Relaxed structures: Sn2Ge2Se5S3

Biaxial strain was applied to a sheet of Sn2Ge2Se5S3 in its plane. Positive strain is tensile. Only the atoms relaxed in the strained cells.

A sheet of Sn2Ge2Se5S3, -2.4% biaxial strain in its plane, relaxed in PBEsol (VASP):
12
Lattice="0 -7.0897 0 6.1392 3.5448 0 0 0 16.0867" pbc="T T F"
Se 2.132 -3.544 6.484
Se 5.024 -1.772 6.453
Se 2.132 -0.001 6.484
S 5.017 1.772 6.624
Ge 3.052 -1.772 8.05
Ge 3.072 1.772 8.049
Sn 0.004 -3.54 8.064
Sn 0.004 -0.005 8.064
S 1.135 -5.317 9.499
S 1.132 -1.772 9.502
Se 3.996 -3.543 9.623
Se 3.996 -0.001 9.623

A sheet of Sn2Ge2Se5S3, -1.2% biaxial strain in its plane, relaxed in PBEsol (VASP):
12
Lattice="0 -7.1768 0 6.2147 3.5884 0 0 0 16.0867" pbc="T T F"
Se 2.16 -3.587 6.496
Se 5.083 -1.794 6.468
Se 2.16 -0.002 6.496
S 5.078 1.794 6.638
Sn 0.005 -3.583 8.062
Ge 3.087 -1.794 8.051
Sn 0.005 -0.005 8.062
Ge 3.11 1.794 8.051
S 1.149 -5.383 9.483
S 1.145 -1.794 9.487
Se 4.046 -3.586 9.613
Se 4.046 -0.003 9.613

A sheet of Sn2Ge2Se5S3, +1.2% biaxial strain in its plane, relaxed in PBEsol (VASP):
12
Lattice="0 -7.3512 0 6.3656 3.6756 0 0 0 16.0867" pbc="T T F"
Se 2.215 -3.673 6.519
Se 5.204 -1.838 6.499
Se 2.215 -0.003 6.519
S 5.199 1.838 6.667
Sn 0.007 -3.668 8.059
Ge 3.161 -1.838 8.052
Sn 0.007 -0.007 8.059
Ge 3.185 1.838 8.055
S 1.176 -5.513 9.453
S 1.172 -1.838 9.458
Se 4.144 -3.672 9.59
Se 4.144 -0.004 9.59

A sheet of Sn2Ge2Se5S3, +2.4% biaxial strain in its plane, relaxed in PBEsol (VASP):
12
Lattice="0 -7.4384 0 6.4411 3.7192 0 0 0 16.0867" pbc="T T F"
Se 2.242 -3.716 6.53
Se 5.265 -1.86 6.514
Se 2.242 -0.003 6.53
S 5.261 1.86 6.683
Sn 0.007 -3.712 8.058
Ge 3.196 -1.86 8.052
Sn 0.007 -0.008 8.058
Ge 3.224 1.86 8.056
S 1.19 -5.579 9.437
S 1.184 -1.86 9.443
Se 4.194 -3.715 9.579
Se 4.194 -0.005 9.579
